Relaxed structures: HAuO2

The crystal structure of HAuO2 at 10 GPa was changed from Pmn21 to Pnnm or Pnma. The composition was held, and the atoms and the lattice relaxed at 10 GPa within each structure's symmetry.

HAuO2 (Pmn21), at 10 GPa, relaxed in r2SCAN (VASP):
{"group": "Pmn2_1", "cell": {"a": 3.547, "b": 4.171, "c": 5.08}, "sites": [["Au", "2a", 0, 0.7329, 0.9979], ["H", "2a", 0, 0.7901, 0.4771], ["O", "2a", 0, 0.5079, 0.6453], ["O", "2a", 0, 0.9807, 0.3451]]}

HAuO2 (Pnnm), at 10 GPa, relaxed in r2SCAN (VASP):
{"group": "Pnnm", "cell": {"a": 4.143, "b": 5.081, "c": 3.53}, "sites": [["Au", "2a", 0, 0, 0], ["H", "2c", 0, 0.5, 0], ["O", "4g", 0.2286, 0.355, 0]]}

HAuO2 (Pnnm), at 10 GPa, relaxed in PBE (VASP):
{"group": "Pnnm", "cell": {"a": 4.219, "b": 5.132, "c": 3.524}, "sites": [["Au", "2a", 0, 0, 0], ["H", "2c", 0, 0.5, 0], ["O", "4g", 0.2276, 0.3569, 0]]}

HAuO2 (Pnma), at 10 GPa, relaxed in r2SCAN (VASP):
{"group": "Pnma", "cell": {"a": 11.649, "b": 3.04, "c": 4.456}, "sites": [["Au", "4c", 0.123, 0.75, 0.0908], ["H", "4c", 0.1149, 0.25, 0.5651], ["O", "4c", 0.0719, 0.25, 0.3505], ["O", "4c", 0.1703, 0.25, 0.829]]}

HAuO2 (Pnma), at 10 GPa, relaxed in PBE (VASP):
{"group": "Pnma", "cell": {"a": 11.995, "b": 3.06, "c": 4.453}, "sites": [["Au", "4c", 0.1233, 0.75, 0.0881], ["H", "4c", 0.1173, 0.25, 0.5693], ["O", "4c", 0.0733, 0.25, 0.349], ["O", "4c", 0.1703, 0.25, 0.8253]]}
